Relaxed structures: TiNiSi

Films of TiNiSi with (010) faces were cut to different thicknesses. Each has the bulk's composition, and bare surfaces. The in-plane lattice was held at the bulk's, and all atoms relaxed.

The (010) surface of TiNiSi (Pnma), 3.6 Å film, relaxed in PBEsol (VASP):
12
Lattice="6.9523 0 0 0 6.0925 0 0 0 14.8132" pbc="T T F"
Si 3.085 1.295 6.313
Si 0.391 4.342 6.313
Ni 0.615 1.898 6.387
Ni 2.862 4.944 6.387
Ti 5.418 0.036 6.883
Ti 5.01 3.082 6.883
Ti 1.942 3.01 7.93
Ti 1.534 6.056 7.93
Ni 4.091 1.148 8.426
Ni 6.338 4.194 8.426
Si 6.561 1.751 8.5
Si 3.867 4.797 8.5

The (010) surface of TiNiSi (Pnma), 5.4 Å film, relaxed in PBEsol (VASP):
18
Lattice="6.9523 0 0 0 6.0925 0 0 0 16.6265" pbc="T T F"
Si 2.945 1.259 6.329
Si 0.532 4.305 6.329
Ni 0.705 1.99 6.482
Ni 2.771 5.036 6.482
Ti 5.489 0.058 6.601
Ti 4.94 3.104 6.601
Ni 4.067 1.174 8.313
Si 6.367 1.799 8.313
Ti 2.084 3.028 8.313
Ni 6.361 4.221 8.313
Si 4.061 4.845 8.313
Ti 1.392 6.074 8.313
Ti 5.489 0.058 10.026
Ti 4.94 3.104 10.026
Ni 0.705 1.99 10.145
Ni 2.771 5.036 10.145
Si 2.945 1.259 10.297
Si 0.532 4.305 10.297

The (010) surface of TiNiSi (Pnma), 7.3 Å film, relaxed in PBEsol (VASP):
24
Lattice="6.9523 0 0 0 6.0925 0 0 0 18.4397" pbc="T T F"
Si 2.849 1.406 6.341
Si 0.628 4.452 6.341
Ni 0.57 2.155 6.635
Ti 4.933 2.984 6.554
Ni 2.907 5.201 6.635
Ti 5.496 6.03 6.554
Ti 1.298 0.113 8.203
Ti 2.178 3.159 8.203
Ni 3.934 0.891 8.34
Si 6.132 1.622 8.335
Ni 6.495 3.937 8.34
Si 4.297 4.668 8.335
Si 2.656 1.425 10.105
Ni 0.457 2.155 10.1
Si 0.821 4.471 10.105
Ni 3.019 5.201 10.1
Ti 4.774 2.934 10.236
Ti 5.654 5.98 10.236
Ni 4.046 0.891 11.805
Ni 6.383 3.937 11.805
Ti 1.457 0.062 11.886
Ti 2.02 3.109 11.886
Si 6.325 1.64 12.099
Si 4.104 4.687 12.099
